Rb2Cu2SeTe (P-6m2)

Rb2Cu2SeTe was built from Na2Cu2SeTe (P-6m2) by replacing Na by Rb.

Structure relaxed by HSE06 in the program VASP. Also run on that structure: r2SCAN+D3(BJ) (GPAW). Relaxed separately: r2SCAN (VASP) and the machine-learned potential PET-MAD-S 1.6.

Computing times, on virtual CPUs of a shared Intel Xeon server
Method | k-points | One run
HSE06 (VASP) | 5×5×2 | not given
r2SCAN (VASP) | 7×7×3 | not given
r2SCAN+D3(BJ) (GPAW) | 7×7×3 | 1.7 min on 2 CPUs
OFR2 (VASP) | 7×7×3 | not given
HSEsol (VASP) | 4×4×2 | not given
PET-MAD-S 1.6 | n/a | under 1 s on 1 CPU
One run is the wall time to compute the 6-atom cell from scratch, at fixed geometry with those k-points, plus any analysis of its bands, orbitals and charges, which differs between methods. Semilocal runs correct the energies, forces and stresses of HSE06 (VASP) for a coarse k-mesh, and a single run's time leaves them out.

The cell's proportions changed by 23% as it relaxed. Spin-orbit coupling is left out of the properties listed below, though the crystal holds Te.

Property | Method and value
Band gap (eV) | HSE06 gives 0.78, r2SCAN gives 0.13, r2SCAN+D3(BJ) gives 0.10
Formation energy (eV/atom) | HSE06 gives −0.761, r2SCAN gives −0.725, PET-MAD-S 1.6 gives −0.739
Volume per atom (Å³) | HSE06 gives 29.47, r2SCAN gives 28.65, PET-MAD-S 1.6 gives 28.56
Bulk modulus (GPa) | PET-MAD-S 1.6 gives 34
Shear modulus (GPa) | PET-MAD-S 1.6 gives 21
Debye temperature from elasticity (K) | PET-MAD-S 1.6 gives 226
Highest TO phonon at Γ (cm⁻¹) | r2SCAN gives 204, PET-MAD-S 1.6 gives 207

In HSE06 the valence edge is mainly Te p and Cu d; the conduction edge is mainly Cu s and Se s.

At 0 K, PBEsol in the program VASP finds no imaginary vibration at the zone centre.

The crystal is hexagonal (P-6m2). Its primitive cell in fractional coordinates:
a, b, c = 4.391, 4.391, 10.587 Å; α, β, γ = 90°, 90°, 120°
Rb 0 0 0.2406
Rb 0 0 0.7594
Cu 0.3333 0.6667 0
Cu 0.6667 0.3333 0.5
Se 0.6667 0.3333 0
Te 0.3333 0.6667 0.5